Relaxed structures: SrMg2Bi2

In SrMg2Bi2, every Bi atom was replaced by As or Sb. Each began in the structure of SrMg2Bi2, and the atoms and the lattice relaxed within its symmetry.

SrMg2Bi2 (I4/mmm), relaxed in HSE06 (VASP):
{"group": "I4/mmm", "cell": {"a": 4.563, "c": 14.885}, "sites": [["Bi", "4e", 0, 0, 0.3756], ["Mg", "4d", 0, 0.5, 0.25], ["Sr", "2a", 0, 0, 0]]}

SrMg2Bi2 (I4/mmm), relaxed in PBEsol (VASP):
{"group": "I4/mmm", "cell": {"a": 4.542, "c": 14.648}, "sites": [["Bi", "4e", 0, 0, 0.3789], ["Mg", "4d", 0, 0.5, 0.25], ["Sr", "2a", 0, 0, 0]]}

SrMg2Bi2 (I4/mmm), relaxed in r2SCAN (VASP):
{"group": "I4/mmm", "cell": {"a": 4.56, "c": 14.924}, "sites": [["Bi", "4e", 0, 0, 0.3749], ["Mg", "4d", 0, 0.5, 0.25], ["Sr", "2a", 0, 0, 0]]}

SrMg2Bi2 (I4/mmm), relaxed in PBEsol+D3(BJ) (GPAW):
{"group": "I4/mmm", "cell": {"a": 4.45, "c": 14.438}, "sites": [["Bi", "4e", 0, 0, 0.3803], ["Mg", "4d", 0, 0.5, 0.25], ["Sr", "2a", 0, 0, 0]]}

SrMg2Bi2 (I4/mmm), relaxed in SCAN (VASP):
{"group": "I4/mmm", "cell": {"a": 4.556, "c": 14.742}, "sites": [["Bi", "4e", 0, 0, 0.3771], ["Mg", "4d", 0, 0.5, 0.25], ["Sr", "2a", 0, 0, 0]]}

SrMg2As2 (I4/mmm), unstable to distortion according to a learned potential, relaxed in PBEsol+D3(BJ) (GPAW):
{"group": "I4/mmm", "cell": {"a": 4.163, "c": 13.046}, "sites": [["As", "4e", 0, 0, 0.3741], ["Mg", "4d", 0, 0.5, 0.25], ["Sr", "2a", 0, 0, 0]]}

SrMg2As2 (I4/mmm), unstable to distortion according to a learned potential, relaxed in SCAN (VASP):
{"group": "I4/mmm", "cell": {"a": 4.238, "c": 13.487}, "sites": [["As", "4e", 0, 0, 0.368], ["Mg", "4d", 0, 0.5, 0.25], ["Sr", "2a", 0, 0, 0]]}

SrMg2Sb2 (I4/mmm), unstable to distortion according to a learned potential, relaxed in SCAN (VASP):
{"group": "I4/mmm", "cell": {"a": 4.479, "c": 14.545}, "sites": [["Mg", "4d", 0, 0.5, 0.25], ["Sb", "4e", 0, 0, 0.3732], ["Sr", "2a", 0, 0, 0]]}

SrMg2Sb2 (I4/mmm), held on the lattice of SrMg2Bi2, relaxed in HSE06 (VASP):
{"group": "I4/mmm", "cell": {"a": 4.563, "c": 14.885}, "sites": [["Mg", "4d", 0, 0.5, 0.25], ["Sb", "4e", 0, 0, 0.3704], ["Sr", "2a", 0, 0, 0]]}

SrMg2Sb2 (I4/mmm), held on the lattice of SrMg2Bi2, relaxed in PBEsol (VASP):
{"group": "I4/mmm", "cell": {"a": 4.542, "c": 14.648}, "sites": [["Mg", "4d", 0, 0.5, 0.25], ["Sb", "4e", 0, 0, 0.3738], ["Sr", "2a", 0, 0, 0]]}

SrMg2Sb2 (I4/mmm), held on the lattice of SrMg2Bi2, relaxed in r2SCAN (VASP):
{"group": "I4/mmm", "cell": {"a": 4.561, "c": 14.922}, "sites": [["Mg", "4d", 0, 0.5, 0.25], ["Sb", "4e", 0, 0, 0.3699], ["Sr", "2a", 0, 0, 0]]}

SrMg2Sb2 (I4/mmm), held on the lattice of SrMg2Bi2, relaxed in SCAN (VASP):
{"group": "I4/mmm", "cell": {"a": 4.556, "c": 14.742}, "sites": [["Mg", "4d", 0, 0.5, 0.25], ["Sb", "4e", 0, 0, 0.3712], ["Sr", "2a", 0, 0, 0]]}
